Relaxed structures: La2CoTiO6

In La2CoTiO6, every Co atom was replaced by Ni or Zn. Each began in the structure of La2CoTiO6, and the atoms and the lattice relaxed within its symmetry.

La2NiTiO6 (Fm-3m), spin-polarized, unstable to distortion according to a learned potential, relaxed in PBEsol (VASP):
{"group": "Fm-3m", "cell": {"a": 7.744}, "sites": [["La", "8c", 0.25, 0.25, 0.25], ["Ni", "4b", 0, 0, 0.5], ["O", "24e", 0, 0, 0.2473], ["Ti", "4a", 0, 0, 0]]}
